Hexagonal Pd2In from first principles

Pd2In was derived from Ni2Si (P63/mmc) by replacing Ni by Pd, then replacing Si by In.

The geometry is from r2SCAN (VASP, 500 eV cutoff) under symmetry constraints. Values from LDA (VASP) and the machine-learned potential PET-MAD-S 1.6 follow a separate relaxation.

Computing times, on virtual CPUs of a shared server
Method | k-points | One run
r2SCAN (VASP) | 11×11×7 | not given
r2SCAN (GPAW) | 11×11×7 | 2.3 min on 8 CPUs
LDA (VASP) | 11×11×7 | not given
revTPSS (VASP) | 11×11×7 | not given
PET-MAD-S 1.6 | n/a | under 1 s on 1 CPU
One run is the wall time to compute the 6-atom cell from scratch, at fixed geometry with those k-points, plus any analysis of its bands, orbitals and charges, which differs between methods.

A machine-learned potential finds that this structure, once disturbed, distorts and gains at least 26 meV per atom. The density of states is a broadened average over interpolated bands, and can be 20% or more from the value at the Fermi level itself.

The crystal is hexagonal (P63/mmc). Its primitive cell in POSCAR format:
Pd2In
1.0
4.542 0 0
-2.271 3.9335 0
0 0 5.6192
In Pd
2 4
Direct
0.6667 0.3333 0.25
0.3333 0.6667 0.75
0.3333 0.6667 0.25
0.6667 0.3333 0.75
0 0 0.5
0 0 0

At 0 K, PET-MAD-S 1.6 finds it unstable, with imaginary vibration at the zone centre (down to 33i cm⁻¹).

Property | Method and value
Formation energy (eV/atom) | r2SCAN gives −0.530, LDA gives −0.505, PET-MAD-S 1.6 gives −0.548
Volume per atom (Å³) | r2SCAN gives 16.73, LDA gives 15.89, PET-MAD-S 1.6 gives 16.74
Bulk modulus (GPa) | PET-MAD-S 1.6 gives 130
Density of states at E_F (states/eV per atom) | r2SCAN gives 0.34, LDA gives 0.34

It has no band gap in r2SCAN.